Triclinic GaTaO4 from first principles

This crystal was derived from BPO4 (P3121) by replacing B by Ga, then replacing P by Ta, then rearranging the Ga and Ta atoms into a pattern of space group P1.

How was it computed?
Structure relaxed by LDA in the program VASP. Also run on that structure: the hybrid HSE06@PBE (GPAW) and TPSS (VASP).

Computing times, on virtual CPUs of a shared server
Method | k-points | One run
LDA (VASP) | 4×4×2 | not given
TPSS (VASP) | 4×4×2 | not given
HSE06@PBE (GPAW) | 2×2×1 | 64 s on 4 CPUs
One run is the wall time to compute the 18-atom cell from scratch, at fixed geometry with those k-points, plus any analysis of its bands, orbitals and charges, which differs between methods.

An atom moved by 1.1 Å as the cell relaxed, so its bonds may not be those that it was built with.

Where are the atoms?
The crystal is triclinic (P1). Its primitive cell in POSCAR format:
GaTaO4
1.0
-2.5163 4.3707 -0.0083
-2.6916 -4.457 -0.1138
0.2862 0.1489 10.8817
Ga Ta O
3 3 12
Direct
0.5291 0.1969 0.3351
0.804 0.3098 0.6471
0.313 0.8023 0.8284
0.6622 0.4773 0.9618
0.4971 0.6795 0.5309
0.1917 0.5248 0.1963
0.5194 0.9299 0.6852
0.4845 0.4344 0.1231
0.6152 0.0737 0.4776
0.4277 0.4943 0.3603
0.2131 0.8565 0.2747
0.0456 0.5716 0.0421
0.1805 0.3702 0.6031
0.6064 0.7837 0.9209
0.8213 0.6335 0.5715
0.3413 0.1432 0.8915
0.8381 0.2154 0.2423
0.9205 0.5029 0.8082

What does the calculation predict?
Property | LDA | HSE06@PBE | TPSS
Band gap (eV) | 3.98 | 5.89 | 4.37
Formation energy (eV/atom) | −2.645 | n/a | n/a
Volume per atom (Å³) | 13.88 | n/a | n/a
Harmonic-mean electron mass (m_e) | 0.727 | n/a | 0.834

In LDA the gap is direct; the valence edge is mainly O p. The machine-learned potential MACE-MPA-0 has no result, as it relaxes the crystal to another structure.

What has been measured?
A sample of this composition has been made, with a cell that fits P2/c (Wei et al., 2022).